Relaxed structures: InGa2AlO6

Shear strain was applied to InGa2AlO6 between [001] and [010]. The strain is the decrease of the right angle between them, in hundredths of a radian. Indices refer to the conventional cell of the ordered crystal (Cm). Only the atoms relaxed in the strained cells.

InGa2AlO6 (Cm), +0.75% shear strain between [001] and [010], relaxed in PBE (VASP):
10
Lattice="0.0118 3.1474 0 5.9387 0.0223 0.0006 -1.3763 -1.5788 -6.2081" pbc="T T T"
O 0.215 -0.003 -6.142
Ga 0.096 1.572 -5.151
In 3.091 0.011 -4.287
O 4.495 1.583 -4.162
O 1.587 1.585 -3.987
O 2.879 0.02 -2.055
O 0.183 -0.001 -1.9
Ga 1.404 1.571 -1.911
Al 4.474 0.022 -1.167
O 4.445 1.596 -0.275

InGa2AlO6 (Cm), +1.5% shear strain between [001] and [010], relaxed in PBE (VASP):
10
Lattice="0.0236 3.1474 0 5.9387 0.0445 0.0006 -1.3822 -1.584 -6.2081" pbc="T T T"
O 0.216 -0.006 -6.143
Ga 0.102 1.569 -5.152
In 3.091 0.022 -4.286
O 4.502 1.592 -4.162
O 1.593 1.595 -3.987
O 2.88 0.04 -2.055
O 0.183 -0.003 -1.9
Ga 1.409 1.567 -1.911
Al 4.474 0.045 -1.166
O 4.451 1.618 -0.274

InGa2AlO6 (Cm), +2.25% shear strain between [001] and [010], relaxed in PBE (VASP):
10
Lattice="0.0354 3.1474 0 5.9387 0.0668 0.0006 -1.3881 -1.5891 -6.2081" pbc="T T T"
O 0.216 -0.01 -6.144
Ga 0.108 1.566 -5.152
In 3.092 0.033 -4.285
O 4.508 1.601 -4.163
O 1.598 1.606 -3.987
O 2.881 0.059 -2.056
O 0.182 -0.004 -1.9
Ga 1.412 1.564 -1.911
Al 4.474 0.067 -1.165
O 4.458 1.641 -0.273
